Relaxed structures: CdZn4Se4Te

Films of CdZn4Se4Te with (11-20) faces were cut to different thicknesses. Each has the bulk's composition, and bare surfaces. Indices refer to the conventional cell of the ordered crystal (R3m). The in-plane lattice was held at the bulk's, and all atoms relaxed.

The (11-20) surface of CdZn4Se4Te (R3m), 4.1 Å film, relaxed in HSE06:
20
Lattice="17.2714 -0.007 0 -0.9883 7.0978 0 0 0 15.0423" pbc="T T F"
Te 0.321 5.951 5.918
Se 11.278 0.112 6.423
Se 4.278 1.781 6.423
Se 14.258 2.823 6.39
Se 7.286 4.494 6.426
Zn 2.535 6.678 7.096
Zn 6.474 2.372 7.23
Cd 16.61 3.667 7.172
Zn 9.475 5.093 7.241
Zn 13.465 0.707 7.252
Zn 9.97 1.544 7.801
Zn 12.97 4.256 7.79
Zn 5.98 5.921 7.813
Cd 17.104 0.118 7.87
Zn 3.029 3.13 7.946
Se 7.78 0.945 8.617
Se 10.784 3.661 8.619
Se 3.784 5.33 8.619
Se 13.763 6.372 8.652
Te 0.815 2.402 9.125

The (11-20) surface of CdZn4Se4Te (R3m), 4.1 Å film, relaxed in PBEsol:
20
Lattice="17.0991 -0.0001 0 -0.9757 7.0071 0 0 0 15.0423" pbc="T T F"
Te 0.334 5.869 5.918
Se 11.164 0.118 6.415
Se 4.241 1.757 6.413
Se 14.112 2.794 6.383
Se 7.215 4.442 6.416
Zn 2.515 6.59 7.111
Zn 6.409 2.346 7.241
Cd 16.441 3.628 7.196
Zn 9.379 5.035 7.249
Zn 13.326 0.704 7.263
Cd 16.929 0.124 7.846
Zn 9.867 1.531 7.793
Zn 12.838 4.208 7.779
Zn 5.921 5.85 7.802
Zn 3.003 3.086 7.932
Se 7.703 0.938 8.626
Se 10.676 3.622 8.628
Se 3.753 5.26 8.629
Se 13.624 6.297 8.66
Te 0.822 2.366 9.124

The (11-20) surface of CdZn4Se4Te (R3m), 4.1 Å film, relaxed in r2SCAN:
20
Lattice="17.2066 -0.0019 0 -0.9825 7.0565 0 0 0 15.0423" pbc="T T F"
Te 0.337 5.918 5.901
Se 11.235 0.109 6.431
Se 4.264 1.779 6.431
Se 14.204 2.796 6.4
Se 7.26 4.471 6.433
Zn 2.527 6.646 7.096
Zn 6.446 2.366 7.239
Cd 16.55 3.66 7.192
Zn 9.436 5.066 7.249
Zn 13.408 0.697 7.262
Zn 9.927 1.538 7.794
Zn 12.917 4.225 7.78
Zn 5.954 5.894 7.803
Cd 17.041 0.132 7.851
Zn 3.018 3.118 7.946
Se 7.752 0.943 8.609
Se 10.743 3.638 8.611
Se 3.773 5.307 8.611
Se 13.713 6.325 8.643
Te 0.829 2.39 9.141

The (11-20) surface of CdZn4Se4Te (R3m), 6.1 Å film, relaxed in HSE06:
30
Lattice="17.2714 -0.007 0 -0.9883 7.0978 0 0 0 17.0846" pbc="T T F"
Te 0.2 6.165 5.968
Se 11.139 0.251 6.435
Se 4.275 1.803 6.42
Se 13.978 3.046 6.396
Se 7.178 4.596 6.434
Cd 16.474 3.681 6.633
Zn 2.593 6.631 6.884
Zn 13.421 0.776 6.97
Zn 6.549 2.338 6.959
Zn 9.463 5.109 6.966
Se 7.779 0.947 8.542
Zn 10.264 1.236 8.542
Te 0.784 2.459 8.542
Zn 3.438 2.764 8.542
Se 10.708 3.723 8.542
Zn 13.204 4.022 8.542
Se 3.787 5.279 8.542
Zn 6.288 5.57 8.542
Se 13.721 6.507 8.542
Cd -0.834 6.84 8.542
Zn 13.421 0.776 10.115
Zn 6.549 2.338 10.126
Zn 9.463 5.109 10.119
Zn 2.593 6.631 10.201
Cd 16.474 3.681 10.452
Se 11.139 0.251 10.649
Se 4.275 1.803 10.665
Se 13.978 3.046 10.688
Se 7.178 4.596 10.65
Te 0.2 6.165 11.117

The (11-20) surface of CdZn4Se4Te (R3m), 6.1 Å film, relaxed in PBEsol:
30
Lattice="17.0991 -0.0001 0 -0.9757 7.0071 0 0 0 17.0846" pbc="T T F"
Te 0.209 6.098 5.979
Se 11.026 0.257 6.444
Se 4.231 1.786 6.427
Se 13.823 3.018 6.405
Se 7.1 4.549 6.442
Cd 16.297 3.657 6.694
Zn 2.562 6.551 6.933
Zn 13.281 0.777 7.025
Zn 6.475 2.32 7.012
Zn 9.356 5.057 7.019
Se 7.718 0.926 8.542
Zn 10.177 1.211 8.542
Te 0.8 2.414 8.542
Zn 3.424 2.716 8.542
Se 10.611 3.666 8.542
Zn 13.079 3.962 8.542
Se 3.768 5.198 8.542
Zn 6.239 5.491 8.542
Se 13.602 6.411 8.542
Cd -0.804 6.722 8.542
Zn 13.281 0.777 10.06
Zn 6.475 2.32 10.072
Zn 9.356 5.057 10.066
Zn 2.562 6.551 10.152
Cd 16.297 3.657 10.39
Se 11.026 0.257 10.64
Se 7.1 4.549 10.643
Se 4.231 1.786 10.658
Se 13.823 3.018 10.68
Te 0.209 6.098 11.105

The (11-20) surface of CdZn4Se4Te (R3m), 6.1 Å film, relaxed in r2SCAN:
30
Lattice="17.2066 -0.0019 0 -0.9825 7.0565 0 0 0 17.0846" pbc="T T F"
Te 0.217 6.136 5.957
Se 11.097 0.247 6.445
Se 4.267 1.797 6.429
Se 13.911 3.027 6.405
Se 7.151 4.573 6.444
Cd 16.403 3.671 6.652
Zn 2.583 6.602 6.907
Zn 13.36 0.776 7.002
Zn 6.521 2.335 6.991
Zn 9.417 5.087 6.997
Se 7.758 0.94 8.542
Zn 10.23 1.225 8.542
Te 0.798 2.444 8.542
Zn 3.437 2.75 8.542
Se 10.668 3.696 8.542
Zn 13.15 3.996 8.542
Se 3.782 5.25 8.542
Zn 6.269 5.539 8.542
Se 13.675 6.462 8.542
Cd -0.809 6.778 8.542
Zn 13.36 0.776 10.083
Zn 6.521 2.335 10.094
Zn 9.417 5.087 10.087
Zn 2.583 6.602 10.178
Cd 16.403 3.671 10.432
Se 11.097 0.247 10.64
Se 7.151 4.573 10.641
Se 4.267 1.797 10.656
Se 13.911 3.027 10.679
Te 0.217 6.136 11.128

The (11-20) surface of CdZn4Se4Te (R3m), 8.2 Å film, relaxed in HSE06:
40
Lattice="17.2714 -0.007 0 -0.9883 7.0978 0 0 0 19.1269" pbc="T T F"
Te 0.274 6.117 5.746
Se 11.105 0.261 6.431
Se 4.273 1.808 6.423
Se 13.972 3.053 6.375
Se 7.203 4.584 6.429
Cd 16.458 3.748 6.671
Zn 2.551 6.653 6.93
Zn 13.35 0.825 7.072
Zn 6.512 2.375 7.082
Zn 9.444 5.146 7.097
Cd 16.294 6.921 8.124
Zn 10.191 1.306 8.44
Zn 3.353 2.834 8.435
Zn 13.177 4.093 8.433
Zn 6.238 5.633 8.411
Se 7.727 0.985 8.635
Te 0.72 2.482 8.573
Se 10.702 3.759 8.626
Se 3.766 5.318 8.568
Se 13.663 6.554 8.582
Se 11.196 0.21 10.501
Se 14.157 3.006 10.545
Se 7.233 4.534 10.492
Se 4.26 1.769 10.559
Te 0.226 6.031 10.554
Zn 13.671 0.545 10.694
Zn 6.732 2.084 10.716
Zn 9.697 4.855 10.687
Zn 2.859 6.383 10.692
Cd 16.788 3.372 11.003
Zn 9.938 1.597 12.03
Zn 6.017 5.923 12.045
Zn 12.855 4.374 12.055
Zn 3.045 3.104 12.197
Cd 16.952 0.199 12.456
Se 7.697 1.035 12.698
Se 10.61 3.81 12.696
Se 3.778 5.357 12.704
Se 13.478 6.602 12.752
Te 0.768 2.568 13.381

The (11-20) surface of CdZn4Se4Te (R3m), 8.2 Å film, relaxed in PBEsol:
40
Lattice="17.0991 -0.0001 0 -0.9757 7.0071 0 0 0 19.1269" pbc="T T F"
Te 0.294 6.033 5.755
Se 4.223 1.793 6.446
Se 13.82 3.031 6.402
Se 10.987 0.271 6.454
Se 7.129 4.535 6.45
Cd 16.281 3.73 6.757
Zn 2.519 6.572 6.981
Zn 13.203 0.834 7.132
Zn 6.432 2.359 7.14
Zn 9.34 5.096 7.156
Cd 16.143 6.818 8.111
Zn 6.187 5.555 8.432
Zn 10.095 1.287 8.46
Zn 3.329 2.79 8.457
Zn 13.052 4.042 8.457
Te 0.725 2.436 8.606
Se 10.603 3.709 8.643
Se 3.74 5.242 8.582
Se 13.537 6.472 8.597
Se 7.657 0.969 8.65
Se 11.091 0.206 10.484
Se 4.228 1.739 10.545
Se 14.025 2.969 10.53
Se 7.169 4.472 10.477
Te 0.237 5.939 10.521
Zn 13.54 0.538 10.67
Zn 6.674 2.051 10.695
Zn 9.607 4.791 10.667
Zn 2.841 6.294 10.67
Cd 16.63 3.315 11.016
Zn 9.828 1.593 11.971
Zn 12.715 4.337 11.995
Zn 5.945 5.862 11.987
Zn 3.006 3.068 12.146
Cd 16.769 0.226 12.37
Se 7.617 1.031 12.677
Se 10.499 3.774 12.673
Se 3.736 5.297 12.681
Se 13.333 6.534 12.725
Te 0.782 2.529 13.372

The (11-20) surface of CdZn4Se4Te (R3m), 8.2 Å film, relaxed in r2SCAN:
40
Lattice="17.2066 -0.0019 0 -0.9825 7.0565 0 0 0 19.1269" pbc="T T F"
Te 0.299 6.081 5.732
Se 11.058 0.263 6.449
Se 4.262 1.803 6.443
Se 13.904 3.038 6.394
Se 7.178 4.561 6.446
Cd 16.385 3.745 6.699
Zn 2.543 6.62 6.951
Zn 13.285 0.829 7.105
Zn 6.482 2.372 7.114
Zn 9.4 5.126 7.129
Cd 16.244 6.868 8.111
Zn 3.35 2.818 8.45
Zn 13.124 4.069 8.447
Zn 6.222 5.6 8.424
Zn 10.153 1.297 8.453
Se 7.702 0.979 8.639
Te 0.729 2.464 8.579
Se 10.661 3.736 8.631
Se 3.761 5.288 8.569
Se 13.611 6.515 8.586
Se 11.152 0.208 10.496
Se 14.102 2.987 10.541
Se 7.21 4.508 10.488
Te 0.238 5.992 10.548
Se 4.253 1.76 10.558
Zn 13.615 0.54 10.679
Zn 6.713 2.072 10.703
Zn 9.662 4.826 10.674
Zn 2.859 6.346 10.677
Cd 16.735 3.34 11.016
Zn 9.891 1.597 11.998
Zn 12.794 4.357 12.022
Zn 5.99 5.9 12.013
Zn 3.034 3.092 12.176
Cd 16.877 0.217 12.428
Se 7.669 1.033 12.681
Se 10.567 3.791 12.678
Se 3.77 5.331 12.684
Se 13.413 6.566 12.733
Te 0.791 2.553 13.395
